GdGaBi2 (I-42d)

The starting structure is that of NdGaSb2 (I-42d), with Nd replaced by Gd, and Sb replaced by Bi.

VASP relaxed the atoms and the lattice in PBE+U, with PBE PAW potentials (Ga_d, Gd, Bi), a 520 eV cutoff, Gaussian smearing of 0.1 eV, U = 6 eV on Gd f and 6×6×6 k-points along the computed cell's own vectors. The spins are collinear and spin–orbit coupling is left out, so no moment has an orbital part. An atom's moment is the part within a sphere round it, so the atoms' moments needn't add up to the cell's. In a test, a search of spin orders like the one below ended with antiparallel spins for three in four known antiferromagnets, and with parallel ones for seven in eight ferromagnets.

Computing times, on virtual CPUs of a shared Intel Xeon server
Method | k-points | Work | Runs | Total CPU time
PBE+U (VASP) | 6×6×6 | 1 cell of 16 atoms, relaxed | 6 | 20 h
A total includes any relaxation, mostly from another method's geometry, and further runs for band edges, spin states, other properties or references, whose cells and meshes can differ.

The PBE+U formation energy is against the pure elements, each relaxed by the same method, and has no fitted corrections. In a test on known compounds, such values lay typically 0.05 eV per atom from measured enthalpies, and over 0.18 in one case of ten. It doesn't show whether the crystal is stable against other compounds.

The crystal is tetragonal (I-42d). Its 16-atom cell in JSON:
{"lattice_angstrom": [[0.0, -4.4978, 0.0], [-4.4978, 0.0, 0.0], [2.2489, -2.2489, -22.5771]], "species": ["Ga", "Ga", "Ga", "Ga", "Gd", "Gd", "Gd", "Gd", "Bi", "Bi", "Bi", "Bi", "Bi", "Bi", "Bi", "Bi"], "fractional": [[0.375, 0.7317, 0.75], [0.0183, 0.375, 0.25], [0.875, 0.0183, 0.75], [0.7317, 0.875, 0.25], [0.5577, 0.9423, 0.8847], [0.8077, 0.1923, 0.3847], [0.1923, 0.8077, 0.6153], [0.9423, 0.5577, 0.1153], [0.4223, 0.0777, 0.1553], [0.6723, 0.3277, 0.6553], [0.3277, 0.6723, 0.3447], [0.0777, 0.4223, 0.8447], [0.0, 0.0, 0.0], [0.75, 0.75, 0.5], [0.25, 0.25, 0.5], [0.5, 0.5, 0.0]]}

Spin moments in μB, in the same order of atoms:
PBE+U: 0.00 0.00 0.00 0.00 6.94 6.94 −6.94 −6.94 0.04 0.04 −0.04 −0.04 0.00 0.00 0.00 0.00

Property | Method and value
Net spin moment of the 16-atom cell | PBE+U gives 0.00 μB
Formation energy | PBE+U gives −0.443 eV/atom
Volume | PBE+U gives 28.55 Å³ per atom

In PBE+U the state given has antiparallel spins that cancel, and no gap or one of under 0.1 eV. Its spins started with sizes of 7 μB on Gd. The crystal was first relaxed from a start with parallel spins, and two other patterns of signs were then tried at that geometry. The lower lay 10 meV per atom of Gd below the first state, so it was relaxed in its turn and is the one given. The first had parallel spins, with a net moment of 28.04 μB for this cell. An order that wasn't tried may lie lower. The relaxation kept the symmetry of the atoms and their starting spins. Any distortions of under 0.02 Å were then averaged out.